Relaxed structures: RhCo4

A uniaxial stress strained RhCo4 along [0001]. Positive strain is tensile. Indices refer to the conventional cell of the ordered crystal (R-3m). On the cubic axes of the simpler crystal in which Co and Rh aren't told apart, [0001] is of the type <111>. The atoms and the rest of the lattice relaxed, so that the only stress is the imposed one.

RhCo4 (R-3m), +0.5% uniaxial strain along [0001], spin-polarized, relaxed in PBEsol (VASP):
{"group": "R-3m", "cell": {"a": 2.528, "c": 30.508}, "sites": [["Co", "6c", 0, 0, 0.1993], ["Co", "6c", 0, 0, 0.4036], ["Rh", "3a", 0, 0, 0]]}

RhCo4 (R-3m), +1% uniaxial strain along [0001], spin-polarized, relaxed in PBEsol (VASP):
{"group": "R-3m", "cell": {"a": 2.525, "c": 30.659}, "sites": [["Co", "6c", 0, 0, 0.1993], ["Co", "6c", 0, 0, 0.4036], ["Rh", "3a", 0, 0, 0]]}

RhCo4 (R-3m), +1.5% uniaxial strain along [0001], spin-polarized, relaxed in PBEsol (VASP):
{"group": "R-3m", "cell": {"a": 2.523, "c": 30.811}, "sites": [["Co", "6c", 0, 0, 0.1993], ["Co", "6c", 0, 0, 0.4036], ["Rh", "3a", 0, 0, 0]]}

RhCo4 (R-3m), +1.5% uniaxial strain along [0001], other dimensions held, spin-polarized, relaxed in PBEsol (VASP):
{"group": "R-3m", "cell": {"a": 2.531, "c": 30.811}, "sites": [["Co", "6c", 0, 0, 0.1993], ["Co", "6c", 0, 0, 0.4035], ["Rh", "3a", 0, 0, 0]]}
